HfTi2C3 (C2/m)

The starting structure is that of TiC (Fm-3m), with 1/3 of the Ti replaced by Hf in one ordered arrangement.

Structure relaxed by PBE in the program GPAW. Relaxed separately: the machine-learned potential PET-MAD-S 1.6.

Computing times, on virtual CPUs of a shared server
Method | k-points | One run
PBE (GPAW) | 12×12×4 | 9.1 min on 8 CPUs
PET-MAD-S 1.6 | n/a | under 1 s on 1 CPU
One run is the wall time to compute the 12-atom cell from scratch, at fixed geometry with those k-points, plus any analysis of its bands, orbitals and charges, which differs between methods.

The density of states is a broadened average over interpolated bands, and can be 20% or more from the value at the Fermi level itself. The formation energy's elemental references include diamond-cubic C. The k-mesh alone can make changes of about 3% in the density of states, so its trend here is hardly resolved.

The crystal is monoclinic (C2/m). Its primitive cell in POSCAR format:
HfTi2C3
1.0
5.2141 -1.5768 0
5.2141 1.5768 0
-3.7885 0 8.063
C Ti Hf
6 4 2
Direct
0.6657 0.6657 0.0771
0.9923 0.9923 0.2443
0.339 0.339 0.4146
0.661 0.661 0.5854
0.0077 0.0077 0.7557
0.3343 0.3343 0.9229
0.668 0.668 0.8372
0 0 0
0.332 0.332 0.1628
0 0 0.5
0.6648 0.6648 0.3297
0.3352 0.3352 0.6703

Formation energy (eV/atom): PBE gives −0.872, PET-MAD-S 1.6 gives −1.054
Volume per atom (Å³): PBE gives 11.05, PET-MAD-S 1.6 gives 10.99
Bulk modulus (GPa): PET-MAD-S 1.6 gives 226
Density of states within 0.4 eV of E_F (states/eV per atom): PBE gives 0.16

It has no band gap in PBE, and the states at the Fermi level are mainly Ti d and C p.

At 0 K, PET-MAD-S 1.6 finds no imaginary vibration in a supercell of 48 atoms.